Relaxed structures: Sn3Ge7

Biaxial strain was applied to Sn3Ge7 in the (0001) plane. Positive strain is tensile. The atoms and the rest of the lattice relaxed, so that the only stress is the imposed one.

Sn3Ge7 (R3m), relaxed in PBE (VASP):
{"group": "R3m", "cell": {"a": 4.252, "c": 52.93}, "sites": [["Ge", "3a", 0, 0, 0.1981], ["Ge", "3a", 0, 0, 0.4551], ["Ge", "3a", 0, 0, 0.6006], ["Ge", "3a", 0, 0, 0.6478], ["Ge", "3a", 0, 0, 0.8029], ["Ge", "3a", 0, 0, 0.8503], ["Ge", "3a", 0, 0, 0.9956], ["Sn", "3a", 0, 0, 0.0462], ["Sn", "3a", 0, 0, 0.2491], ["Sn", "3a", 0, 0, 0.4044]]}

Sn3Ge7 (R3m), relaxed in PBEsol (SIESTA):
{"group": "R3m", "cell": {"a": 4.215, "c": 52.452}, "sites": [["Ge", "3a", 0, 0, 0.1981], ["Ge", "3a", 0, 0, 0.4551], ["Ge", "3a", 0, 0, 0.6006], ["Ge", "3a", 0, 0, 0.6479], ["Ge", "3a", 0, 0, 0.8028], ["Ge", "3a", 0, 0, 0.8503], ["Ge", "3a", 0, 0, 0.9956], ["Sn", "3a", 0, 0, 0.0463], ["Sn", "3a", 0, 0, 0.249], ["Sn", "3a", 0, 0, 0.4043]]}

Sn3Ge7 (R3m), +0.75% biaxial strain in the (0001) plane, relaxed in PBE (VASP):
{"group": "R3m", "cell": {"a": 4.284, "c": 52.743}, "sites": [["Ge", "3a", 0, 0, 0.198], ["Ge", "3a", 0, 0, 0.4551], ["Ge", "3a", 0, 0, 0.6005], ["Ge", "3a", 0, 0, 0.6479], ["Ge", "3a", 0, 0, 0.8028], ["Ge", "3a", 0, 0, 0.8504], ["Ge", "3a", 0, 0, 0.9955], ["Sn", "3a", 0, 0, 0.0464], ["Sn", "3a", 0, 0, 0.2492], ["Sn", "3a", 0, 0, 0.4042]]}

Sn3Ge7 (R3m), +0.75% biaxial strain in the (0001) plane, relaxed in PBEsol (SIESTA):
{"group": "R3m", "cell": {"a": 4.247, "c": 52.238}, "sites": [["Ge", "3a", 0, 0, 0.198], ["Ge", "3a", 0, 0, 0.455], ["Ge", "3a", 0, 0, 0.6005], ["Ge", "3a", 0, 0, 0.648], ["Ge", "3a", 0, 0, 0.8027], ["Ge", "3a", 0, 0, 0.8504], ["Ge", "3a", 0, 0, 0.9956], ["Sn", "3a", 0, 0, 0.0465], ["Sn", "3a", 0, 0, 0.2492], ["Sn", "3a", 0, 0, 0.4041]]}

Sn3Ge7 (R3m), +1.5% biaxial strain in the (0001) plane, relaxed in PBE (VASP):
{"group": "R3m", "cell": {"a": 4.316, "c": 52.562}, "sites": [["Ge", "3a", 0, 0, 0.0044], ["Ge", "3a", 0, 0, 0.1496], ["Ge", "3a", 0, 0, 0.1974], ["Ge", "3a", 0, 0, 0.352], ["Ge", "3a", 0, 0, 0.3995], ["Ge", "3a", 0, 0, 0.5449], ["Ge", "3a", 0, 0, 0.802], ["Sn", "3a", 0, 0, 0.5961], ["Sn", "3a", 0, 0, 0.7506], ["Sn", "3a", 0, 0, 0.9534]]}

Sn3Ge7 (R3m), +1.5% biaxial strain in the (0001) plane, relaxed in PBEsol (SIESTA):
{"group": "R3m", "cell": {"a": 4.279, "c": 52.042}, "sites": [["Ge", "3a", 0, 0, 0.1979], ["Ge", "3a", 0, 0, 0.455], ["Ge", "3a", 0, 0, 0.6004], ["Ge", "3a", 0, 0, 0.6481], ["Ge", "3a", 0, 0, 0.8025], ["Ge", "3a", 0, 0, 0.8505], ["Ge", "3a", 0, 0, 0.9956], ["Sn", "3a", 0, 0, 0.0467], ["Sn", "3a", 0, 0, 0.2493], ["Sn", "3a", 0, 0, 0.4039]]}

Sn3Ge7 (R3m), +2.25% biaxial strain in the (0001) plane, relaxed in PBE (VASP):
{"group": "R3m", "cell": {"a": 4.348, "c": 52.383}, "sites": [["Ge", "3a", 0, 0, 0.0044], ["Ge", "3a", 0, 0, 0.1496], ["Ge", "3a", 0, 0, 0.1975], ["Ge", "3a", 0, 0, 0.3519], ["Ge", "3a", 0, 0, 0.3996], ["Ge", "3a", 0, 0, 0.5449], ["Ge", "3a", 0, 0, 0.8021], ["Sn", "3a", 0, 0, 0.5963], ["Sn", "3a", 0, 0, 0.7505], ["Sn", "3a", 0, 0, 0.9532]]}

Sn3Ge7 (R3m), +2.25% biaxial strain in the (0001) plane, relaxed in PBEsol (SIESTA):
{"group": "R3m", "cell": {"a": 4.31, "c": 51.849}, "sites": [["Ge", "3a", 0, 0, 0.0044], ["Ge", "3a", 0, 0, 0.1495], ["Ge", "3a", 0, 0, 0.1976], ["Ge", "3a", 0, 0, 0.3518], ["Ge", "3a", 0, 0, 0.3997], ["Ge", "3a", 0, 0, 0.545], ["Ge", "3a", 0, 0, 0.8021], ["Sn", "3a", 0, 0, 0.5964], ["Sn", "3a", 0, 0, 0.7505], ["Sn", "3a", 0, 0, 0.9531]]}

Sn3Ge7 (R3m), +2.25% biaxial strain in the (0001) plane, other dimensions held, relaxed in PBE (VASP):
{"group": "R3m", "cell": {"a": 4.348, "c": 52.93}, "sites": [["Ge", "3a", 0, 0, 0.0044], ["Ge", "3a", 0, 0, 0.1496], ["Ge", "3a", 0, 0, 0.1974], ["Ge", "3a", 0, 0, 0.352], ["Ge", "3a", 0, 0, 0.3995], ["Ge", "3a", 0, 0, 0.545], ["Ge", "3a", 0, 0, 0.802], ["Sn", "3a", 0, 0, 0.5961], ["Sn", "3a", 0, 0, 0.7506], ["Sn", "3a", 0, 0, 0.9533]]}

Sn3Ge7 (R3m), +2.25% biaxial strain in the (0001) plane, other dimensions held, relaxed in PBEsol (SIESTA):
{"group": "R3m", "cell": {"a": 4.31, "c": 52.453}, "sites": [["Ge", "3a", 0, 0, 0.0043], ["Ge", "3a", 0, 0, 0.1496], ["Ge", "3a", 0, 0, 0.1975], ["Ge", "3a", 0, 0, 0.3519], ["Ge", "3a", 0, 0, 0.3996], ["Ge", "3a", 0, 0, 0.5451], ["Ge", "3a", 0, 0, 0.802], ["Sn", "3a", 0, 0, 0.5962], ["Sn", "3a", 0, 0, 0.7506], ["Sn", "3a", 0, 0, 0.9532]]}
